Relaxed structures: Cu2WS2Se2

A uniaxial stress strained Cu2WS2Se2 along [010]. Positive strain is tensile. Indices refer to the conventional cell of the ordered crystal (Fmm2). On the tetragonal axes of the simpler crystal in which S and Se aren't told apart, [010] is of the type <110>. The atoms and the rest of the lattice relaxed, so that the only stress is the imposed one.

Cu2WS2Se2 (Fmm2), -0.8% uniaxial strain along [010], relaxed in PBE+D3(BJ) (GPAW):
{"group": "Fmm2", "cell": {"a": 7.647, "b": 7.752, "c": 10.192}, "sites": [["Cu", "8b", 0.25, 0.25, 0.4942], ["S", "8c", 0, 0.2349, 0.8691], ["Se", "8d", 0.2484, 0, 0.1377], ["W", "4a", 0, 0, 0.998]]}

Cu2WS2Se2 (Fmm2), +0.8% uniaxial strain along [010], relaxed in PBE+D3(BJ) (GPAW):
{"group": "Fmm2", "cell": {"a": 7.598, "b": 7.877, "c": 10.16}, "sites": [["Cu", "8b", 0.25, 0.25, 0.4955], ["S", "8c", 0, 0.232, 0.8688], ["Se", "8d", 0.2496, 0, 0.637], ["W", "4a", 0, 0, 0.9974]]}

Cu2WS2Se2 (Fmm2), +1.6% uniaxial strain along [010], relaxed in PBE+D3(BJ) (GPAW):
{"group": "Fmm2", "cell": {"a": 7.575, "b": 7.94, "c": 10.143}, "sites": [["Cu", "8b", 0.25, 0.25, 0.4961], ["S", "8c", 0, 0.2305, 0.8687], ["Se", "8d", 0.2486, 0, 0.6366], ["W", "4a", 0, 0, 0.9971]]}

Cu2WS2Se2 (Fmm2), +1.6% uniaxial strain along [010], other dimensions held, relaxed in PBE+D3(BJ) (GPAW):
{"group": "Fmm2", "cell": {"a": 7.622, "b": 7.94, "c": 10.175}, "sites": [["Cu", "8b", 0.25, 0.25, 0.4957], ["S", "8c", 0, 0.2307, 0.8695], ["Se", "8d", 0.2497, 0, 0.6361], ["W", "4a", 0, 0, 0.9973]]}
